Crystal record: La2OsFeSi4 (Amm2)

This crystal was derived from La2RuFeSi4 (Amm2) by replacing Ru by Os.

Method
The geometry is from r2SCAN (VASP, 450 eV cutoff) under symmetry constraints. Values from PBEsol (VASP), the machine-learned potential PET-OMat-S and N12 (VASP) follow a separate relaxation.

Computing times, on virtual CPUs of a shared Intel Xeon server
Method | k-points | One run
r2SCAN (VASP) | 9×9×9 | not given
PBEsol (VASP) | 9×9×9 | not given
N12 (VASP) | 9×9×9 | not given
PET-OMat-S | n/a | under 1 s on 1 CPU
PBEsol+DMFT (w2dynamics) | 8×8×8 | 9.1 min on 8 CPUs
One run is the wall time to compute the 8-atom cell from scratch, at fixed geometry with those k-points, plus any analysis of its bands, orbitals and charges, which differs between methods. DMFT's k-points and times are for primitive cells, which can have fewer atoms, and one run covers its bands and all the iterations of its loop.

The properties listed below are for a state with no moment on Fe. N12 is a nonseparable gradient functional of the Minnesota family, fitted to molecules and solids. The density of states is a broadened average over interpolated bands, and can be 20% or more from the value at the Fermi level itself.

Structure
The crystal is orthorhombic, Amm2 (No. 38), with a = 4.114 Å, b = 4.248 Å, c = 17.130 Å. Its sites are Si 2a (0, 0, 0.6419), 2a (0, 0, 0.7923), 2b (1/2, 0, 0.4166), 2b (1/2, 0, 0.5685); Fe 2a (0, 0, 0.3551); Os 2b (1/2, 0, 0.8554); La 2a (0, 0, 0.9992), 2b (1/2, 0, 0.2113).

Properties
Formation energy (eV/atom): r2SCAN gives −0.661, PBEsol gives −0.725, PET-OMat-S gives −0.677, N12 gives −0.868
Volume per atom (Å³): r2SCAN gives 18.71, PBEsol gives 18.21, PET-OMat-S gives 18.71, N12 gives 17.71
Bulk modulus (GPa): PET-OMat-S gives 109
Density of states at E_F (states/eV per atom): r2SCAN gives 0.51, PBEsol gives 0.62, N12 gives 0.64

It has no band gap in r2SCAN. Dynamical mean-field theory (PBEsol+DMFT in w2dynamics; U = 6.6 eV and J = 0.82 eV on Fe d; no 4f states) describes the paramagnet at 600 K. Such results depend on U and J. The paramagnet is a Fermi liquid. It has a mass enhancement of 1.3 and no large unscreened d moment.

Stability
At 0 K, PET-OMat-S finds no imaginary vibration in a supercell of 32 atoms.